Crystal record: Tb3Ni6Al2 (Im-3m)

The starting structure is Materials Project mp-1191827.

Method
VASP relaxed the atoms and the lattice in PBE, with PBE PAW potentials (Al, Ni_pv, Tb_3), a 520 eV cutoff, Gaussian smearing of 0.1 eV and 4×4×4 k-points along the computed cell's own vectors. The spins are collinear and spin–orbit coupling is left out, so no moment has an orbital part. An atom's moment is the part within a sphere round it, so the atoms' moments needn't add up to the cell's.

Computing times, on virtual CPUs of a shared server
Method | k-points | Work | Runs | Total CPU time
PBE (VASP) | 4×4×4 | 1 cell of 22 atoms, relaxed | 4 | 3.4 h
A total includes any relaxation, mostly from another method's geometry, and further runs for band edges, spin states, other properties or references, whose cells and meshes can differ.

The 4f electrons of Tb are frozen in the core, as in Tb³⁺, so no computed moment includes theirs. By Hund's rules the free ion has 9 μB, from spin and orbit together, and a crystal's field can lower that. The PBE formation energy is against the pure elements, each relaxed by the same method, and has no fitted corrections. In a test on known compounds, such values lay typically 0.05 eV per atom from measured enthalpies, and over 0.18 in one case of ten. It doesn't show whether the crystal is stable against other compounds.

Results
Net spin moment of the 22-atom cell, without the 4f electrons of Tb: PBE gives 0.00 μB
Formation energy: PBE gives −0.553 eV/atom
Volume: PBE gives 16.13 Å³ per atom

In PBE the state given has no atom with a moment of 0.1 μB or more, and no gap or one of under 0.1 eV. Its spins started with sizes of 1.5 μB on Ni. The crystal was first relaxed from a start with parallel spins, and two other patterns of signs were then tried at that geometry. Both ended with much the same moments as the first. An order that wasn't tried may lie lower. The relaxation kept the symmetry of the atoms and their starting spins. Any distortions of under 0.02 Å were then averaged out.

Structure
The crystal is cubic (Im-3m). Its 22-atom cell in POSCAR format:
Tb3Ni6Al2
1.0
-4.4603 4.4603 4.4603
4.4603 -4.4603 4.4603
4.4603 4.4603 -4.4603
Al Ni Tb
4 12 6
Direct
0 0 0.5
0 0.5 0
0.5 0 0
0.5 0.5 0.5
0.3343 0.3343 0.6687
0.6657 0 0.3343
0 0.6657 0.3343
0.6657 0.3343 0
0.3343 0.6687 0.3343
0 0.3343 0.6657
0.3343 0.6657 0
0.3343 0 0.6657
0.6687 0.3343 0.3343
0.6657 0.6657 0.3313
0.6657 0.3313 0.6657
0.3313 0.6657 0.6657
0.7076 0.7076 0
0.2924 0 0.2924
0 0.2924 0.2924
0.2924 0.2924 0
0.7076 0 0.7076
0 0.7076 0.7076

Spin moments in μB, without the 4f electrons of Tb, in the same order of atoms:
PBE: 0.00 0.00 0.00 0.00 0.00 0.00 0.00 0.00 0.00 0.00 0.00 0.00 0.00 0.00 0.00 0.00 0.00 0.00 0.00 0.00 0.00 0.00